Computed properties of HfPd2Al (P63/mmc)

This crystal was built from HfPd2Al (Fm-3m) by relaxing it anew from a structure of space group P63/mmc.

VASP relaxed the cell in PBEsol, with PBE PAW potentials (Al, Pd, Hf_pv), a 450 eV cutoff, Gaussian smearing of 0.1 eV. A copy was also relaxed with the machine-learned potential PET-OMAD-S.

Computing times, on virtual CPUs of a shared Intel Xeon server
Method | k-points | One run
PBEsol (VASP) | 10×10×4 | 1.8 min on 1 CPU
TASK (VASP) | 10×10×4 | 2.5 min on 1 CPU
LAK (VASP) | 10×10×4 | 3 min on 2 CPUs
HSE06 (VASP) | 8×8×4 | 6.3 min on 16 CPUs
M06-SX (VASP) | 8×8×4 | 9.4 min on 16 CPUs
PET-OMAD-S | n/a | under 1 s on 1 CPU
One run is the wall time to compute the 8-atom cell from scratch, at fixed geometry with those k-points, plus any analysis of its bands, orbitals and charges, which differs between methods. HSE06 (VASP) takes its exact exchange from every second k-point along each axis. M06-SX (VASP) takes its exact exchange from every second k-point along each axis.

The thermal expansion is from quasi-harmonic theory to first order, for the perfect crystal. Against 85 measured crystals, PBEsol's mean coefficient was typically 8% off in insulators and 12% in metals, mostly too low, and one time in ten a quarter off or more. The phonons were computed in supercells, with k-meshes of their own and a smearing of 0.3 eV. The learned potential's expansion is only a rough guide: typically 10% off PBEsol's, and at times a third or more. A metal's electrons add a small part, which the learned potential leaves out. The heat capacity is that of harmonic phonons and any free electrons at the static lattice, with the work of expansion. Against 97 measured crystals, PBEsol's heat capacity was typically 1.5% off, and one time in ten 5% or more.

The crystal is hexagonal (P63/mmc). Its primitive cell in POSCAR format:
HfPd2Al
1.0
4.249 0 0
-2.1245 3.6798 0
0 0 8.4436
Al Pd Hf
2 4 2
Direct
0 0 0
0 0 0.5
0.3333 0.6667 0.5861
0.6667 0.3333 0.4139
0.6667 0.3333 0.0861
0.3333 0.6667 0.9139
0.3333 0.6667 0.25
0.6667 0.3333 0.75

At 0 K, PBEsol finds no imaginary vibration at the zone centre.

Formation energy (eV/atom): PBEsol gives −0.845, PET-OMAD-S gives −0.846
Volume per atom (Å³): PBEsol gives 16.50, PET-OMAD-S gives 16.54
Mean linear thermal expansion coefficient at 300 K (10⁻⁶/K): PBEsol gives 9.0, PET-OMAD-S gives 8.5
Heat capacity at constant pressure at 300 K (J/(K·mol of atoms)): PBEsol gives 24.1, PET-OMAD-S gives 23.7

It has no band gap in PBEsol. It has none in HSE06 or M06-SX either.

A sample of this composition has been made, with a cell that fits Fm-3m (Klimczuk et al., 2012).